Relaxed structures: ZnGaAlSe3Te

In ZnGaAlSe3Te, every Ga atom was replaced by Sc, In or Tl. Each began in the structure of ZnGaAlSe3Te, and the atoms and the lattice relaxed within its symmetry.

ZnGaAlSe3Te (P1), relaxed in LDA (GPAW):
7
Lattice="5.5524 0.0065 -0.0044 -0.1082 5.5627 -0.0072 -2.677 -2.6953 5.5119" pbc="T T T"
Zn 0.001 0.002 0.002
Al 2.618 2.885 0.007
Se 1.389 1.401 1.431
Se 3.958 4.289 1.42
Ga -0.129 2.818 2.689
Te 1.538 -1.124 3.954
Se -1.525 1.388 4.054

ZnScAlSe3Te (P1), relaxed in PBEsol (our DFT code):
7
Lattice="5.6344 -0.0156 -0.0429 -0.1322 5.5905 -0.0479 -2.7453 -2.7404 5.9801" pbc="T T T"
Zn -0.003 0.036 0.01
Al 2.663 2.896 -0.033
Se 1.491 1.39 1.44
Se 3.975 4.337 1.39
Sc -0.234 2.717 2.813
Te 1.506 -1.163 4.332
Se -1.576 1.369 4.525

ZnScAlSe3Te (P1), relaxed in LDA (GPAW):
7
Lattice="5.5747 -0.0172 -0.0537 -0.1324 5.5106 -0.0603 -2.728 -2.7151 5.8997" pbc="T T T"
Zn -0.001 0.04 0.013
Al 2.634 2.86 -0.045
Se 1.492 1.354 1.425
Se 3.932 4.297 1.364
Sc -0.248 2.656 2.754
Te 1.486 -1.164 4.254
Se -1.591 1.332 4.445

ZnInAlSe3Te (P1), relaxed in PBEsol (our DFT code):
7
Lattice="5.6506 0.0214 0.0082 -0.0953 5.6611 0.0069 -2.7191 -2.7364 5.8016" pbc="T T T"
Zn 5.637 0.033 0.014
Al 2.68 2.931 0.023
Se 1.494 1.366 1.434
Se 3.955 4.427 1.436
In -0.115 2.874 2.841
Te 1.627 -1.054 4.229
Se -1.577 1.367 4.385

ZnInAlSe3Te (P1), relaxed in LDA (GPAW):
7
Lattice="5.5837 0.0271 0.0032 -0.0881 5.5854 0.0002 -2.6949 -2.7096 5.7248" pbc="T T T"
Zn 5.571 0.037 0.009
Al 2.65 2.896 0.017
Se 1.484 1.332 1.42
Se 3.91 4.393 1.417
In -0.115 2.832 2.8
Te 1.615 -1.044 4.163
Se -1.577 1.335 4.307

ZnTlAlSe3Te (P1), relaxed in PBEsol (our DFT code):
7
Lattice="5.6308 0.0216 0.0201 -0.0947 5.6468 0.0172 -2.6977 -2.7189 5.9151" pbc="T T T"
Zn 5.61 0.031 0.028
Al 2.667 2.916 0.035
Se 1.525 1.312 1.433
Se 3.892 4.45 1.445
Tl -0.09 2.892 2.92
Te 1.682 -0.993 4.341
Se -1.603 1.331 4.517

ZnTlAlSe3Te (P1), relaxed in LDA (GPAW):
7
Lattice="5.5699 0.0289 0.0128 -0.086 5.5757 0.0088 -2.6796 -2.697 5.8204" pbc="T T T"
Zn 5.551 0.038 0.02
Al 2.642 2.885 0.028
Se 1.515 1.285 1.417
Se 3.857 4.419 1.422
Tl -0.093 2.848 2.868
Te 1.665 -0.989 4.257
Se -1.603 1.302 4.419

ZnScAlSe3Te (P1), held on the lattice of ZnGaAlSe3Te, relaxed in r2SCAN (our DFT code):
7
Lattice="5.6856 0.0011 0.0023 -0.1164 5.7101 0.0029 -2.7318 -2.7537 5.5879" pbc="T T T"
Zn 0.008 0.032 0.017
Al 2.697 2.965 0.018
Se 1.524 1.412 1.407
Se 3.985 4.448 1.394
Sc -0.175 2.847 2.668
Te 1.567 -1.129 4.06
Se -1.563 1.41 4.233

ZnScAlSe3Te (P1), held on the lattice of ZnGaAlSe3Te, relaxed in PBEsol (our DFT code):
7
Lattice="5.6204 0.0014 0.0003 -0.1148 5.64 -0.0007 -2.7025 -2.7236 5.5557" pbc="T T T"
Zn 0.019 0.04 0.025
Al 2.67 2.936 0.013
Se 1.543 1.364 1.429
Se 3.922 4.439 1.41
Sc -0.187 2.797 2.635
Te 1.569 -1.111 4.006
Se -1.589 1.366 4.183

ZnScAlSe3Te (P1), held on the lattice of ZnGaAlSe3Te, relaxed in LDA (GPAW):
7
Lattice="5.5524 0.0064 -0.0044 -0.1083 5.5628 -0.0073 -2.6769 -2.6953 5.5118" pbc="T T T"
Zn 0.02 0.043 0.027
Al 2.641 2.903 0.008
Se 1.534 1.335 1.418
Se 3.881 4.4 1.395
Sc -0.189 2.748 2.604
Te 1.549 -1.108 3.966
Se -1.586 1.34 4.139
